Relaxed structures: Ge2SeS2

In Ge2SeS2, every Ge atom was replaced by Si or Pb. Each began in the structure of Ge2SeS2, and the atoms and the lattice relaxed within its symmetry.

Si2SeS2 (Cc), relaxed in N12 (VASP):
{"group": "Cc", "cell": {"a": 8.402, "b": 14.195, "c": 6.146, "beta": 129.6}, "sites": [["S", "4a", 0.0873, 0.2013, 0.9447], ["S", "4a", 0.1833, 0.4138, 0.2101], ["Se", "4a", 0.1394, 0.0638, 0.4575], ["Si", "4a", 0.2858, 0.2691, 0.3861], ["Si", "4a", 0.4995, 0.4358, 0.4929]]}

Si2SeS2 (Cc), relaxed in LDA (VASP):
{"group": "Cc", "cell": {"a": 7.798, "b": 14.351, "c": 5.867, "beta": 127.25}, "sites": [["S", "4a", 0.1086, 0.1984, 0.9412], ["S", "4a", 0.168, 0.4094, 0.2046], ["Se", "4a", 0.135, 0.0708, 0.4674], ["Si", "4a", 0.2838, 0.2644, 0.3851], ["Si", "4a", 0.4999, 0.4354, 0.4929]]}

Si2SeS2 (Cc), held on the lattice of Ge2SeS2, relaxed in PBEsol (our DFT code) (doubtful):
{"group": "Cc", "cell": {"a": 7.241, "b": 15.161, "c": 6.043, "beta": 117.45}, "sites": [["S", "4a", 0.1297, 0.1986, 0.9596], ["S", "4a", 0.1776, 0.3932, 0.2579], ["Se", "4a", 0.1089, 0.0595, 0.41], ["Si", "4a", 0.2877, 0.254, 0.3805], ["Si", "4a", 0.4915, 0.4284, 0.4832]]}
